Relaxed structures: PtAlO4

In PtAlO4, one O atom in 16 (next to 2 Al and 1 Pt) was replaced by N, F or S. All runs used one cell of 24 atoms, in which the atoms and the lattice relaxed.

PtAlO4 (I41md), relaxed in r2SCAN+D3(BJ):
{"group": "I4_1md", "cell": {"a": 6.266, "c": 5.972}, "sites": [["Al", "4a", 0, 0, 0.7648], ["O", "8b", 0, 0.1915, 0.5134], ["O", "8b", 0, 0.199, 0.9956], ["Pt", "4a", 0, 0, 0.25]]}

PtAlO4 (I41md), relaxed in HSE06:
{"group": "I4_1md", "cell": {"a": 6.261, "c": 5.956}, "sites": [["Al", "4a", 0, 0, 0.7651], ["O", "8b", 0, 0.1924, 0.5114], ["O", "8b", 0, 0.1982, 0.9974], ["Pt", "4a", 0, 0, 0.2502]]}

N substituting for O (next to 2 Al and 1 Pt) in PtAlO4 (I41md), 1 in 16, relaxed in r2SCAN:
24
Lattice="0 -0.0092 -5.9794 6.2947 0 0 0 -6.3146 -0.0097" pbc="T T T"
O 1.252 -0.018 -5.963
O 5.043 -0.018 -5.963
O 3.147 -5.105 -4.55
Al 0 -0.011 -4.578
O 0 -4.414 -4.483
Pt 3.147 -3.159 -4.494
O 0 -1.908 -4.468
O 3.147 -1.216 -4.545
O 1.203 -6.301 -3.087
O 5.091 -6.301 -3.087
Al 0 -3.16 -3.096
O 1.896 -3.181 -2.974
O 4.399 -3.181 -2.974
Pt 3.147 -0.046 -2.94
O 0 -4.355 -1.586
Al 3.147 -3.243 -1.596
O 0 -1.929 -1.593
Pt 0 -6.293 -1.514
N 3.147 -1.261 -1.507
O 3.147 -5.076 -1.443
O 1.943 -3.143 -0.093
O 4.352 -3.143 -0.093
Al 3.147 -6.271 -0.034
Pt 0 -3.144 -0.015

N substituting for O (next to 2 Al and 1 Pt) in PtAlO4 (I41md), 1 in 16, relaxed in PBEsol:
24
Lattice="0 -0.0066 -5.9885 6.2878 0 0 0 -6.3037 -0.007" pbc="T T T"
O 1.249 -0.012 -5.976
O 5.039 -0.012 -5.976
O 3.144 -5.096 -4.554
Al 0 -0.009 -4.585
O 0 -4.405 -4.489
Pt 3.144 -3.152 -4.5
O 0 -1.902 -4.477
O 3.144 -1.212 -4.548
O 1.202 -6.292 -3.081
O 5.086 -6.292 -3.081
Al 0 -3.153 -3.099
O 1.894 -3.174 -2.984
O 4.394 -3.174 -2.984
Pt 3.144 -0.042 -2.947
O 0 -4.346 -1.582
Al 3.144 -3.224 -1.599
O 0 -1.927 -1.587
Pt 0 -6.282 -1.511
O 3.144 -5.065 -1.451
N 3.144 -1.26 -1.508
O 1.94 -3.14 -0.087
O 4.348 -3.14 -0.087
Al 3.144 -6.267 -0.041
Pt 0 -3.14 -0.012

N substituting for O (next to 2 Al and 1 Pt) in PtAlO4 (I41md), 1 in 16, relaxed in r2SCAN+D3(BJ):
24
Lattice="0 -0.0093 -5.9679 6.2776 0 0 0 -6.2978 -0.0098" pbc="T T T"
O 1.25 -0.018 -5.951
O 5.028 -0.018 -5.951
Al 0 -0.011 -4.569
O 3.139 -5.092 -4.543
O 0 -4.404 -4.474
Pt 3.139 -3.151 -4.486
O 0 -1.902 -4.458
O 3.139 -1.213 -4.537
O 1.2 -6.284 -3.082
O 5.078 -6.284 -3.082
Al 0 -3.152 -3.09
O 1.889 -3.173 -2.968
O 4.388 -3.173 -2.968
Pt 3.139 -0.047 -2.934
O 0 -4.343 -1.584
Al 3.139 -3.233 -1.593
O 0 -1.924 -1.591
Pt 0 -6.276 -1.511
N 3.139 -1.259 -1.502
O 3.139 -5.062 -1.44
O 1.938 -3.135 -0.094
O 4.34 -3.135 -0.094
Al 3.139 -6.255 -0.034
Pt 0 -3.135 -0.015

N substituting for O (next to 2 Al and 1 Pt) in PtAlO4 (I41md), 1 in 16, relaxed in HSE06:
24
Lattice="0 -0.0166 -5.9481 6.2794 0 0 0 -6.3029 -0.0175" pbc="T T T"
Al 0 -0.026 -4.554
O 3.14 -5.102 -4.511
O 0 -4.405 -4.484
Pt 3.14 -3.152 -4.472
O 0 -1.925 -4.468
O 3.14 -1.213 -4.522
O 1.197 -6.293 -3.075
O 5.082 -6.293 -3.075
Al 0 -3.157 -3.09
O 1.894 -3.17 -2.965
O 4.386 -3.17 -2.965
Pt 3.14 -0.05 -2.921
O 0 -4.363 -1.575
Al 3.14 -3.267 -1.588
O 0 -1.911 -1.581
Pt 0 -6.28 -1.519
N 3.14 -1.251 -1.52
O 3.14 -5.076 -1.43
O 1.932 -3.131 -0.084
O 4.347 -3.131 -0.084
Al 3.14 -6.246 -0.018
Pt 0 -3.14 -0.022
O 1.24 -0.017 0
O 5.04 -0.017 0

F substituting for O (next to 2 Al and 1 Pt) in PtAlO4 (I41md), 1 in 16, relaxed in r2SCAN:
24
Lattice="0 -0.001 -5.9885 6.2686 0 0 0 -6.3327 -0.001" pbc="T T T"
O 1.256 -0.016 -5.979
O 5.013 -0.016 -5.979
O 3.134 -5.096 -4.558
O 3.134 -1.187 -4.602
Al 0 -0.001 -4.6
O 0 -4.417 -4.478
Pt 3.134 -3.131 -4.472
O 0 -1.914 -4.475
O 1.194 -6.326 -3.101
O 5.075 -6.326 -3.101
Al 0 -3.164 -3.084
Pt 3.134 -6.309 -3.043
O 1.896 -3.138 -2.926
O 4.372 -3.138 -2.926
O 0 -4.386 -1.581
Al 3.134 -3.321 -1.56
O 0 -1.947 -1.583
O 3.134 -5.133 -1.468
Pt 0 -0.003 -1.516
F 3.134 -1.275 -1.431
O 1.946 -3.159 -0.084
O 4.323 -3.159 -0.084
Al 3.134 -6.275 -0.034
Pt 0 -3.165 -0.009

F substituting for O (next to 2 Al and 1 Pt) in PtAlO4 (I41md), 1 in 16, relaxed in PBEsol:
24
Lattice="0 -0.0012 -5.9977 6.2605 0 0 0 -6.3256 -0.0012" pbc="T T T"
O 1.254 -0.017 -5.992
O 5.006 -0.017 -5.992
O 3.13 -5.087 -4.561
O 3.13 -1.187 -4.604
Al 0 -0.001 -4.608
O 0 -4.413 -4.488
Pt 3.13 -3.129 -4.478
O 0 -1.911 -4.486
O 1.192 -6.32 -3.101
O 5.069 -6.32 -3.101
Al 0 -3.161 -3.091
Pt 3.13 -6.303 -3.045
O 1.895 -3.135 -2.935
O 4.366 -3.135 -2.935
O 0 -4.379 -1.579
Al 3.13 -3.317 -1.564
O 0 -1.946 -1.582
O 3.13 -5.13 -1.475
Pt 0 -0.002 -1.517
F 3.13 -1.275 -1.442
O 1.944 -3.154 -0.08
O 4.317 -3.154 -0.08
Al 3.13 -6.266 -0.033
Pt 0 -3.161 -0.008

F substituting for O (next to 2 Al and 1 Pt) in PtAlO4 (I41md), 1 in 16, relaxed in r2SCAN+D3(BJ):
24
Lattice="0 -0.0009 -5.978 6.2524 0 0 0 -6.3141 -0.0009" pbc="T T T"
O 1.254 -0.017 -5.968
O 4.999 -0.017 -5.968
O 3.126 -1.184 -4.595
Al 0 -0.001 -4.592
O 3.126 -5.082 -4.55
O 0 -4.406 -4.469
Pt 3.126 -3.123 -4.464
O 0 -1.907 -4.467
O 1.19 -6.308 -3.096
O 5.062 -6.308 -3.096
Al 0 -3.155 -3.079
Pt 3.126 -6.291 -3.038
O 1.89 -3.128 -2.92
O 4.362 -3.128 -2.92
O 0 -4.372 -1.579
Al 3.126 -3.307 -1.557
O 0 -1.942 -1.581
O 3.126 -5.117 -1.465
Pt 0 -0.003 -1.513
F 3.126 -1.275 -1.427
O 1.941 -3.149 -0.084
O 4.312 -3.149 -0.084
Al 3.126 -6.257 -0.034
Pt 0 -3.156 -0.009

F substituting for O (next to 2 Al and 1 Pt) in PtAlO4 (I41md), 1 in 16, relaxed in HSE06:
24
Lattice="0 -0.0042 -5.9582 6.2502 0 0 0 -6.3181 -0.0044" pbc="T T T"
O 3.125 -1.184 -4.569
Al 0 -0.007 -4.578
O 3.125 -5.089 -4.526
O 0 -4.401 -4.479
O 0 -1.919 -4.469
Pt 3.125 -3.125 -4.448
O 1.192 -6.311 -3.082
O 5.058 -6.311 -3.082
Al 0 -3.159 -3.079
Pt 3.125 -6.299 -3.03
O 1.889 -3.131 -2.914
O 4.361 -3.131 -2.914
O 0 -4.39 -1.567
Al 3.125 -3.322 -1.551
O 0 -1.927 -1.563
O 3.125 -5.127 -1.468
Pt 0 -0.003 -1.511
F 3.125 -1.268 -1.432
O 1.936 -3.156 -0.074
O 4.315 -3.156 -0.074
Al 3.125 -6.253 -0.026
Pt 0 -3.157 -0.015
O 1.243 -0.015 -0.004
O 5.007 -0.015 -0.004

S substituting for O (next to 2 Al and 1 Pt) in PtAlO4 (I41md), 1 in 16, relaxed in r2SCAN:
24
Lattice="0 -0.0409 -6.0439 6.272 0 0 0 -6.5258 -0.043" pbc="T T T"
O 1.239 -6.509 -6.046
O 5.033 -6.509 -6.046
Al 3.136 -6.372 -5.984
O 3.136 -5.201 -4.622
O 0 -4.548 -4.578
Pt 3.136 -3.242 -4.571
O 3.136 -1.235 -4.615
Al 0 -0.04 -4.619
O 0 -2 -4.54
O 1.182 -6.504 -3.164
O 5.09 -6.504 -3.164
Al 0 -3.278 -3.165
O 1.89 -3.348 -3.035
O 4.382 -3.348 -3.035
Pt 3.136 -0.031 -3.039
Al 3.136 -3.651 -1.692
Pt 0 -6.468 -1.554
O 0 -4.484 -1.63
O 0 -1.96 -1.6
O 3.136 -5.362 -1.49
S 3.136 -1.46 -1.427
O 1.942 -3.285 -0.131
O 4.33 -3.285 -0.131
Pt 0 -3.235 -0.045

S substituting for O (next to 2 Al and 1 Pt) in PtAlO4 (I41md), 1 in 16, relaxed in PBEsol:
24
Lattice="0 -0.0398 -6.0506 6.2622 0 0 0 -6.5126 -0.0419" pbc="T T T"
O 1.237 -6.496 -6.056
O 5.026 -6.496 -6.056
Al 3.131 -6.36 -5.99
O 3.131 -5.187 -4.624
O 0 -4.54 -4.587
Pt 3.131 -3.233 -4.577
O 3.131 -1.235 -4.617
Al 0 -0.032 -4.624
O 0 -1.993 -4.55
O 1.181 -6.491 -3.159
O 5.082 -6.491 -3.159
Al 0 -3.27 -3.172
O 1.888 -3.338 -3.043
O 4.374 -3.338 -3.043
Pt 3.131 -0.033 -3.042
Al 3.131 -3.646 -1.697
Pt 0 -6.456 -1.552
O 0 -4.474 -1.627
O 0 -1.954 -1.597
O 3.131 -5.36 -1.496
S 3.131 -1.463 -1.421
O 1.941 -3.273 -0.128
O 4.321 -3.273 -0.128
Pt 0 -3.226 -0.044

S substituting for O (next to 2 Al and 1 Pt) in PtAlO4 (I41md), 1 in 16, relaxed in r2SCAN+D3(BJ):
24
Lattice="0 -0.0404 -6.0318 6.2543 0 0 0 -6.5065 -0.0425" pbc="T T T"
O 1.237 -6.49 -6.033
O 5.017 -6.49 -6.033
Al 3.127 -6.353 -5.971
O 3.127 -5.185 -4.612
O 0 -4.536 -4.567
Pt 3.127 -3.231 -4.562
O 3.127 -1.231 -4.607
Al 0 -0.037 -4.61
O 0 -1.992 -4.53
O 1.179 -6.485 -3.158
O 5.076 -6.485 -3.158
Al 0 -3.267 -3.158
O 1.883 -3.337 -3.028
O 4.371 -3.337 -3.028
Pt 3.127 -0.031 -3.033
Al 3.127 -3.64 -1.688
Pt 0 -6.449 -1.551
O 0 -4.471 -1.628
O 0 -1.954 -1.599
O 3.127 -5.347 -1.486
S 3.127 -1.457 -1.423
O 1.938 -3.276 -0.132
O 4.317 -3.276 -0.132
Pt 0 -3.226 -0.045

S substituting for O (next to 2 Al and 1 Pt) in PtAlO4 (I41md), 1 in 16, relaxed in HSE06:
24
Lattice="0 -0.0655 -6.0077 6.2517 0 0 0 -6.5114 -0.0694" pbc="T T T"
O 1.232 -6.536 -6.056
O 5.019 -6.536 -6.056
Al 3.126 -6.373 -5.943
O 3.126 -5.203 -4.589
O 0 -4.543 -4.604
Pt 3.126 -3.236 -4.555
O 3.126 -1.237 -4.582
Al 0 -0.126 -4.601
O 0 -2.032 -4.529
O 1.182 -6.502 -3.171
O 5.07 -6.502 -3.171
Al 0 -3.288 -3.164
O 1.89 -3.334 -3.031
O 4.361 -3.334 -3.031
Pt 3.126 -0.046 -3.007
Al 3.126 -3.671 -1.698
Pt 0 -6.452 -1.582
O 0 -4.484 -1.642
O 0 -1.946 -1.585
O 3.126 -5.371 -1.493
S 3.126 -1.469 -1.41
O 1.934 -3.256 -0.144
O 4.318 -3.256 -0.144
Pt 0 -3.222 -0.068
